Relaxed structures: Pd8Ge

In Pd8Ge, every Pd atom was replaced by Zn, Rh or Ag. Each began in the structure of Pd8Ge, and the atoms and the lattice relaxed within its symmetry.

Pd8Ge (I4/mmm), relaxed in PBEsol (our DFT code):
{"group": "I4/mmm", "cell": {"a": 8.16, "c": 3.911}, "sites": [["Ge", "2a", 0, 0, 0], ["Pd", "8h", 0.1645, 0.1645, 0.5], ["Pd", "8i", 0, 0.3306, 0]]}

Pd8Ge (I4/mmm), relaxed in LDA (VASP):
{"group": "I4/mmm", "cell": {"a": 8.102, "c": 3.876}, "sites": [["Ge", "2a", 0, 0, 0], ["Pd", "8h", 0.1647, 0.1647, 0.5], ["Pd", "8i", 0, 0.331, 0]]}

Pd8Ge (I4/mmm), relaxed in mBEEF (VASP):
{"group": "I4/mmm", "cell": {"a": 8.164, "c": 3.934}, "sites": [["Ge", "2a", 0, 0, 0], ["Pd", "8h", 0.1637, 0.1637, 0.5], ["Pd", "8i", 0, 0.3295, 0]]}

Pd8Ge (I4/mmm), relaxed in r2SCAN+rVV10 (our DFT code):
{"group": "I4/mmm", "cell": {"a": 8.199, "c": 3.911}, "sites": [["Ge", "2a", 0, 0, 0], ["Pd", "8h", 0.1642, 0.1642, 0.5], ["Pd", "8i", 0, 0.3306, 0]]}

Pd8Ge (I4/mmm), relaxed in HSE06 (our DFT code):
{"group": "I4/mmm", "cell": {"a": 8.329, "c": 3.835}, "sites": [["Ge", "2a", 0, 0, 0], ["Pd", "8h", 0.163, 0.163, 0.5], ["Pd", "8i", 0, 0.3308, 0]]}

Pd8Ge (I4/mmm), relaxed in HSE12 (our DFT code):
{"group": "I4/mmm", "cell": {"a": 8.335, "c": 3.821}, "sites": [["Ge", "2a", 0, 0, 0], ["Pd", "8h", 0.1626, 0.1626, 0.5], ["Pd", "8i", 0, 0.3307, 0]]}

Pd8Ge (I4/mmm), relaxed in optB88-vdW (CP2K):
{"group": "I4/mmm", "cell": {"a": 8.325, "c": 4.007}, "sites": [["Ge", "2a", 0, 0, 0], ["Pd", "8h", 0.1648, 0.1648, 0.5], ["Pd", "8i", 0, 0.3311, 0]]}

Zn8Ge (I4/mmm), relaxed in PBEsol (our DFT code):
{"group": "I4/mmm", "cell": {"a": 8.244, "c": 3.898}, "sites": [["Ge", "2a", 0, 0, 0], ["Zn", "8h", 0.1714, 0.1714, 0.5], ["Zn", "8i", 0, 0.3377, 0]]}

Zn8Ge (I4/mmm), relaxed in r2SCAN+rVV10 (our DFT code):
{"group": "I4/mmm", "cell": {"a": 8.238, "c": 3.892}, "sites": [["Ge", "2a", 0, 0, 0], ["Zn", "8h", 0.1713, 0.1713, 0.5], ["Zn", "8i", 0, 0.3378, 0]]}

Zn8Ge (I4/mmm), relaxed in HSE06 (our DFT code):
{"group": "I4/mmm", "cell": {"a": 8.418, "c": 3.988}, "sites": [["Ge", "2a", 0, 0, 0], ["Zn", "8h", 0.1706, 0.1706, 0.5], ["Zn", "8i", 0, 0.337, 0]]}

Zn8Ge (I4/mmm), relaxed in HSE12 (our DFT code):
{"group": "I4/mmm", "cell": {"a": 8.414, "c": 3.986}, "sites": [["Ge", "2a", 0, 0, 0], ["Zn", "8h", 0.1705, 0.1705, 0.5], ["Zn", "8i", 0, 0.337, 0]]}

Rh8Ge (I4/mmm), relaxed in r2SCAN+rVV10 (our DFT code):
{"group": "I4/mmm", "cell": {"a": 8.034, "c": 3.805}, "sites": [["Ge", "2a", 0, 0, 0], ["Rh", "8h", 0.1667, 0.1667, 0.5], ["Rh", "8i", 0, 0.3329, 0]]}

Rh8Ge (I4/mmm), relaxed in HSE06 (our DFT code):
{"group": "I4/mmm", "cell": {"a": 8.032, "c": 3.785}, "sites": [["Ge", "2a", 0, 0, 0], ["Rh", "8h", 0.1646, 0.1646, 0.5], ["Rh", "8i", 0, 0.3322, 0]]}

Rh8Ge (I4/mmm), relaxed in HSE12 (our DFT code):
{"group": "I4/mmm", "cell": {"a": 8.023, "c": 3.775}, "sites": [["Ge", "2a", 0, 0, 0], ["Rh", "8h", 0.1639, 0.1639, 0.5], ["Rh", "8i", 0, 0.3322, 0]]}

Ag8Ge (I4/mmm), relaxed in LDA (VASP):
{"group": "I4/mmm", "cell": {"a": 8.577, "c": 3.944}, "sites": [["Ag", "8h", 0.1663, 0.1663, 0.5], ["Ag", "8i", 0, 0.3338, 0], ["Ge", "2a", 0, 0, 0]]}

Ag8Ge (I4/mmm), relaxed in mBEEF (VASP):
{"group": "I4/mmm", "cell": {"a": 8.848, "c": 3.999}, "sites": [["Ag", "8h", 0.1649, 0.1649, 0.5], ["Ag", "8i", 0, 0.3336, 0], ["Ge", "2a", 0, 0, 0]]}

Ag8Ge (I4/mmm), relaxed in r2SCAN+rVV10 (our DFT code):
{"group": "I4/mmm", "cell": {"a": 8.724, "c": 4.012}, "sites": [["Ag", "8h", 0.1662, 0.1662, 0.5], ["Ag", "8i", 0, 0.3339, 0], ["Ge", "2a", 0, 0, 0]]}

Ag8Ge (I4/mmm), relaxed in HSE12 (our DFT code):
{"group": "I4/mmm", "cell": {"a": 8.864, "c": 4.047}, "sites": [["Ag", "8h", 0.1657, 0.1657, 0.5], ["Ag", "8i", 0, 0.3337, 0], ["Ge", "2a", 0, 0, 0]]}

Ag8Ge (I4/mmm), relaxed in optB88-vdW (CP2K):
{"group": "I4/mmm", "cell": {"a": 8.953, "c": 4.085}, "sites": [["Ag", "8h", 0.1675, 0.1675, 0.5], ["Ag", "8i", 0, 0.3349, 0], ["Ge", "2a", 0, 0, 0]]}

Ag8Ge (I4/mmm), held on the lattice of Pd8Ge, relaxed in r2SCAN (our DFT code):
{"group": "I4/mmm", "cell": {"a": 8.232, "c": 3.934}, "sites": [["Ag", "8h", 0.1656, 0.1656, 0.5], ["Ag", "8i", 0, 0.3323, 0], ["Ge", "2a", 0, 0, 0]]}

Ag8Ge (I4/mmm), held on the lattice of Pd8Ge, relaxed in PBEsol (our DFT code):
{"group": "I4/mmm", "cell": {"a": 8.16, "c": 3.911}, "sites": [["Ag", "8h", 0.1655, 0.1655, 0.5], ["Ag", "8i", 0, 0.3321, 0], ["Ge", "2a", 0, 0, 0]]}

Ag8Ge (I4/mmm), held on the lattice of Pd8Ge, relaxed in r2SCAN+rVV10 (our DFT code):
{"group": "I4/mmm", "cell": {"a": 8.199, "c": 3.911}, "sites": [["Ag", "8h", 0.1656, 0.1656, 0.5], ["Ag", "8i", 0, 0.3323, 0], ["Ge", "2a", 0, 0, 0]]}

Ag8Ge (I4/mmm), held on the lattice of Pd8Ge, relaxed in HSE06 (our DFT code):
{"group": "I4/mmm", "cell": {"a": 8.331, "c": 3.833}, "sites": [["Ag", "8h", 0.1651, 0.1651, 0.5], ["Ag", "8i", 0, 0.3326, 0], ["Ge", "2a", 0, 0, 0]]}

Ag8Ge (I4/mmm), held on the lattice of Pd8Ge, relaxed in HSE12 (our DFT code):
{"group": "I4/mmm", "cell": {"a": 8.335, "c": 3.821}, "sites": [["Ag", "8h", 0.165, 0.165, 0.5], ["Ag", "8i", 0, 0.3326, 0], ["Ge", "2a", 0, 0, 0]]}
